SrNbAsO2 (P4/mmm)

This crystal was modelled from SrNbNO2 (P4/mmm) by replacing N by As.

How was it computed?
We optimised the atoms and lattice with plane-wave r2SCAN in VASP, keeping the symmetry. We then ran RPA@r2SCAN (VASP) on the result. For comparison we relaxed it with PBEsol (Quantum ESPRESSO).

Computing times, on virtual CPUs of a shared Intel Xeon server
Method | k-points | One run
r2SCAN (VASP) | 9×9×9 | not given
r2SCAN (GPAW) | 9×9×9 | 2.1 min on 8 CPUs
PBEsol (Quantum ESPRESSO) | 9×9×9 | not given
LAK (VASP) | 9×9×9 | not given
MVS (VASP) | 9×9×9 | not given
HSE06 (VASP) | 8×8×8 | not given
RPA@r2SCAN (VASP) | n/a | not given
PBEsol+DMFT (w2dynamics) | 12×12×10 | not given
One run is the wall time to compute the 5-atom cell from scratch, at fixed geometry with those k-points, plus any analysis of its bands, orbitals and charges, which differs between methods. HSE06 (VASP) takes its exact exchange from every second k-point along each axis. The RPA's time for a cell covers about twenty starts of its program, on the primitive cell and several k-meshes, which count as one run. DMFT's k-points and times are for primitive cells, which can have fewer atoms, and one run covers its bands and all the iterations of its loop.

The cell's proportions changed by 25% as it relaxed. A machine-learned potential finds that this structure, once disturbed, distorts and gains at least 105 meV per atom. The RPA's numerical error is about 5 meV per atom in a crystal with a clear gap and 15 in one without, or at times three times that, so it doesn't resolve smaller differences. The density of states is a broadened average over interpolated bands, and can be 20% or more from the value at the Fermi level itself.

Where are the atoms?
data_SrNbAsO2
_symmetry_space_group_name_H-M 'P4/mmm'
_symmetry_Int_Tables_number 123
_cell_length_a 4.097
_cell_length_b 4.097
_cell_length_c 5.175
_cell_angle_alpha 90
_cell_angle_beta 90
_cell_angle_gamma 90
loop_
_atom_site_label
_atom_site_fract_x
_atom_site_fract_y
_atom_site_fract_z
As1 0.5 0.5 0
O1 0 0.5 0.5
Sr1 0 0 0
Nb1 0.5 0.5 0.5

What is known of its stability?
At 0 K, the machine-learned potential MACE-MPA-0 finds it unstable, with imaginary vibration at the zone centre (down to 225i cm⁻¹).

What does the calculation predict?
Property | r2SCAN | PBEsol | RPA@r2SCAN
Formation energy (eV/atom) | −2.074 | −1.896 | −1.921
Volume per atom (Å³) | 17.37 | 17.08 | n/a
Density of states at E_F (states/eV per atom) | 0.08 | 0.12 | n/a

It has no band gap in r2SCAN, and the states at the Fermi level are mainly As p and Nb d. Dynamical mean-field theory (PBEsol+DMFT in w2dynamics; U = 3.1 eV and J = 0.48 eV on Nb d; a static U of 2 eV on As p and 8 eV on O p) describes the paramagnet at 600 K. Such results depend on U and J, and some true Mott insulators stay metals. The paramagnet is a Fermi liquid. It has a mass enhancement of 1.1 and no large unscreened d moment.